Relaxed structures: InGaAs2

One point defect at a time was put into InGaAs2: Ga vacancy; In-on-Ga antisite. The perfect cell has 32 atoms. Its lattice was held, and the atoms relaxed.

InGaAs2 (P-4m2), relaxed in LDA (GPAW):
{"group": "P-4m2", "cell": {"a": 4.112, "c": 5.843}, "sites": [["As", "2g", 0, 0.5, 0.2682], ["Ga", "1d", 0, 0, 0.5], ["In", "1b", 0.5, 0.5, 0]]}

A neutral Ga vacancy in InGaAs2 (P-4m2), 32-atom cell, relaxed in LDA (GPAW):
{"group": "I-42m", "cell": {"a": 11.632, "c": 11.686}, "sites": [["As", "8i", 0.112, 0.112, 0.4047], ["As", "8i", 0.1246, 0.1246, 0.8801], ["As", "16j", 0.1257, 0.3732, 0.1171], ["Ga", "2a", 0, 0, 0], ["Ga", "4c", 0, 0.5, 0], ["Ga", "8i", 0.2474, 0.2474, 0.4943], ["In", "16j", 0.0067, 0.2442, 0.2577]]}

A neutral In-on-Ga antisite in InGaAs2 (P-4m2), 32-atom cell, relaxed in LDA (GPAW):
{"group": "I-42m", "cell": {"a": 11.632, "c": 11.686}, "sites": [["As", "8i", 0.1237, 0.1237, 0.8833], ["As", "8i", 0.1316, 0.1316, 0.3784], ["As", "16j", 0.1244, 0.3748, 0.6148], ["Ga", "2a", 0, 0, 0], ["Ga", "4c", 0, 0.5, 0], ["Ga", "8i", 0.2475, 0.2475, 0.9995], ["In", "2b", 0, 0, 0.5], ["In", "16j", 0.0001, 0.2521, 0.7515]]}
